Computed properties of InAl3STe5 (Cm)

This crystal was built from InSb3STe5 (Cm; itself made from Sb2Te3 by substitution) by replacing Sb by Al.

The DFT code relaxed the cell in r2SCAN+rVV10, with the DFT code's soft PAW datasets, plane waves to 500 eV, Gaussian smearing of 0.02 eV. That geometry also served for the hybrid HSE06. A copy was also relaxed with rVV10.

Computing times, on virtual CPUs of a shared AMD EPYC server
Method | k-points | One run
r2SCAN+rVV10 | 6×4×6 | 77 s on 2 CPUs
rVV10 | 6×4×6 | 2 min on 1 CPU
r2SCAN | 6×4×6 | 78 s on 1 CPU
DD-r2SCANH | 3×2×3 | 71 s on 2 CPUs
HSE06 | 4×2×4 | 82 s on 2 CPUs
One run is the wall time to compute the 10-atom cell from scratch, at fixed geometry with those k-points, plus any analysis of its bands, orbitals and charges, which differs between methods. One run of DD-r2SCANH leaves out the run for its permittivity. Semilocal runs correct the energies, forces and stresses of HSE06 for a coarse k-mesh, and a single run's time leaves them out.

An atom moved by 1.3 Å as the cell relaxed, so its bonds may not be those that it was built with. The cell's proportions changed by 39% as it relaxed. Spin-orbit coupling is left out of the properties listed below, though the crystal holds Te. The formation energy's elemental references include the S8 molecule. The HSE06 k-mesh is coarse, which can put its gap about 0.05 eV off.

The crystal is monoclinic (Cm). Its primitive cell in JSON:
{"lattice_angstrom": [[0.0, 4.1613, 0.0], [0.3072, 0.0, 7.0961], [10.2523, -2.0807, 1.5183]], "species": ["S", "In", "Al", "Al", "Al", "Te", "Te", "Te", "Te", "Te"], "fractional": [[0.9918, 0.8927, 0.9836], [0.39, 0.7061, 0.78], [0.098, 0.8699, 0.1961], [0.6123, 0.3536, 0.2246], [0.9199, 0.189, 0.8397], [0.8283, 0.5407, 0.6565], [0.6644, 0.9844, 0.3288], [0.3437, 0.0935, 0.6874], [0.1634, 0.5037, 0.3267], [0.4883, 0.3664, 0.9765]]}

Property | r2SCAN+rVV10 | HSE06 | rVV10
Band gap (eV) | 1.13 | 1.50 | 0.81
Formation energy (eV/atom) | −0.564 | n/a | −0.450
Volume per atom (Å³) | 30.08 | n/a | 31.13
Bulk modulus (GPa) | 23 | n/a | 25

In r2SCAN+rVV10 the gap is nearly direct; the valence edge is mainly Te p.

At 0 K, rVV10 finds no imaginary vibration at the zone centre.